Relaxed structures: Ti2Ru3BiSb

In Ti2Ru3BiSb, a fraction x of the Sb atoms was replaced by As. Every composition used one cell of 14 atoms with 2 of these sites, and the atoms and the lattice relaxed.

Ti2Ru3BiSb (Cm), relaxed in HSE06 (VASP):
{"group": "Cm", "cell": {"a": 7.637, "b": 4.408, "c": 7.504, "beta": 109.81}, "sites": [["Bi", "2a", 0.2458, 0.5, 0.2374], ["Ru", "2a", 0.1298, 0, 0.3896], ["Ru", "2a", 0.3779, 0.5, 0.6335], ["Ru", "2a", 0.3804, 0, 0.1413], ["Sb", "2a", 0.2574, 0, 0.7723], ["Ti", "2a", 0.0085, 0.5, 0.5256], ["Ti", "2a", 0.4988, 0.5, 0.9962]]}

Ti2Ru3BiSb (Cm), relaxed in PBEsol (VASP):
{"group": "Cm", "cell": {"a": 7.647, "b": 4.416, "c": 7.501, "beta": 109.87}, "sites": [["Bi", "2a", 0.2456, 0.5, 0.2368], ["Ru", "2a", 0.1299, 0, 0.3896], ["Ru", "2a", 0.3778, 0.5, 0.6333], ["Ru", "2a", 0.3806, 0, 0.1418], ["Sb", "2a", 0.2575, 0, 0.7723], ["Ti", "2a", 0.0085, 0.5, 0.5257], ["Ti", "2a", 0.4988, 0.5, 0.9963]]}

Ti2Ru3BiSb (Cm), relaxed in r2SCAN (VASP):
{"group": "Cm", "cell": {"a": 7.689, "b": 4.44, "c": 7.559, "beta": 109.83}, "sites": [["Bi", "2a", 0.246, 0.5, 0.2379], ["Ru", "2a", 0.13, 0, 0.3899], ["Ru", "2a", 0.378, 0.5, 0.6341], ["Ru", "2a", 0.3801, 0, 0.1405], ["Sb", "2a", 0.2573, 0, 0.7718], ["Ti", "2a", 0.0084, 0.5, 0.5251], ["Ti", "2a", 0.4988, 0.5, 0.9964]]}

Ti4Ru6Bi2SbAs (Cm), relaxed in PBEsol (VASP):
{"group": "Cm", "cell": {"a": 14.175, "b": 4.388, "c": 7.606, "beta": 100.33}, "sites": [["As", "2a", 0.3845, 0.5, 0.6285], ["Bi", "2a", 0.1158, 0, 0.373], ["Bi", "2a", 0.1197, 0.5, 0.872], ["Ru", "2a", 0.0646, 0, 0.6889], ["Ru", "2a", 0.0722, 0.5, 0.1896], ["Ru", "2a", 0.196, 0, 0.0662], ["Ru", "2a", 0.1975, 0.5, 0.5645], ["Ru", "2a", 0.3177, 0, 0.4453], ["Ru", "2a", 0.3181, 0.5, 0.9325], ["Sb", "2a", 0.3871, 0, 0.1296], ["Ti", "2a", 0.2654, 0.5, 0.2589], ["Ti", "2a", 0.2658, 0, 0.7521], ["Ti", "2a", 0.4946, 0, 0.5059], ["Ti", "2a", 0.4968, 0.5, 0.9914]]}

Ti2Ru3BiAs (Cm), relaxed in HSE06 (VASP):
{"group": "Cm", "cell": {"a": 7.545, "b": 4.355, "c": 7.333, "beta": 110.04}, "sites": [["As", "2a", 0.2571, 0, 0.7714], ["Bi", "2a", 0.2448, 0.5, 0.2344], ["Ru", "2a", 0.1323, 0, 0.3971], ["Ru", "2a", 0.3771, 0, 0.1313], ["Ru", "2a", 0.3792, 0.5, 0.6375], ["Ti", "2a", 0.0121, 0.5, 0.5365], ["Ti", "2a", 0.496, 0.5, 0.9877]]}

Ti2Ru3BiAs (Cm), relaxed in PBEsol (VASP):
{"group": "Cm", "cell": {"a": 7.561, "b": 4.366, "c": 7.322, "beta": 110.14}, "sites": [["As", "2a", 0.2569, 0, 0.7707], ["Bi", "2a", 0.2446, 0.5, 0.2338], ["Ru", "2a", 0.1326, 0, 0.3977], ["Ru", "2a", 0.377, 0, 0.1312], ["Ru", "2a", 0.379, 0.5, 0.6371], ["Ti", "2a", 0.0125, 0.5, 0.5375], ["Ti", "2a", 0.4959, 0.5, 0.9877]]}

Ti2Ru3BiAs (Cm), relaxed in r2SCAN (VASP):
{"group": "Cm", "cell": {"a": 7.596, "b": 4.387, "c": 7.387, "beta": 110.05}, "sites": [["As", "2a", 0.243, 0.5, 0.2291], ["Bi", "2a", 0.255, 0, 0.7651], ["Ru", "2a", 0.1207, 0, 0.362], ["Ru", "2a", 0.1234, 0.5, 0.87], ["Ru", "2a", 0.3674, 0.5, 0.6022], ["Ti", "2a", 0.0041, 0, 0.0124], ["Ti", "2a", 0.4878, 0, 0.4634]]}
